RbKZnSi (Amm2)

This crystal was built from RbKZnGe (Amm2) by replacing Ge by Si.

PBEsol: plane-wave DFT (VASP), gave the structure
G0W0@r2SCAN: many-body GW (VASP), at the PBEsol geometry
SevenNet-0+D3(BJ): machine-learned potential, relaxed for itself
HSE06: hybrid DFT (VASP), relaxed for itself

Computing times, on virtual CPUs of a shared Intel Xeon server
Method | k-points | One run
PBEsol (VASP) | 4×4×4 | 1.8 min on 1 CPU
HSE06 (VASP) | 3×3×3 | 2.8 min on 16 CPUs
G0W0@r2SCAN (VASP) | 2×2×2 | 50 min on 16 CPUs
evGW0@r2SCAN (VASP) | 2×2×2 | 39 min on 16 CPUs
SevenNet-0+D3(BJ) | n/a | under 1 s on 1 CPU
One run is the wall time to compute the 8-atom cell from scratch, at fixed geometry with those k-points, plus any analysis of its bands, orbitals and charges, which differs between methods. Semilocal runs correct the energies, forces and stresses of HSE06 (VASP) for a coarse k-mesh, and a single run's time leaves them out.

The G0W0@r2SCAN gap is rough, as its basis and k-mesh aren't fully converged. The HSE06 k-mesh is coarse, which can put its gap about 0.05 eV off.

The crystal is orthorhombic, Amm2 (No. 38), with a = 6.128 Å, b = 10.569 Å, c = 7.761 Å. Its sites are K 4e (1/2, 0.1679, 0.294); Zn 4c (0.249, 0, 0.643); Si 2a (0, 0, 0.413), 2b (1/2, 0, 0.873); Rb 4d (0, 0.1686, 0.001).

Property | PBEsol | G0W0@r2SCAN | SevenNet-0+D3(BJ) | HSE06
Band gap (eV) | 0.41 | 1.12 | n/a | 0.82
Formation energy (eV/atom) | 0.002 | n/a | 0.001 | −0.002
Volume per atom (Å³) | 31.41 | n/a | 30.94 | 33.15
Bulk modulus (GPa) | 18 | n/a | 17 | n/a
Harmonic-mean electron mass (m_e) | 0.705 | n/a | n/a | 0.765
Harmonic-mean hole mass (m_e) | 1.13 | n/a | n/a | 1.05
Shear modulus (GPa) | 8 | n/a | 6 | n/a
Debye temperature from elasticity (K) | 179 | n/a | 155 | n/a

In PBEsol the gap is indirect; the valence edge is mainly Si p; the conduction edge is mainly Zn p and Si p. The self-consistent evGW0@r2SCAN in the program VASP gives a band gap of 1.22 eV.

At 0 K, PBEsol finds no imaginary vibration at the zone centre.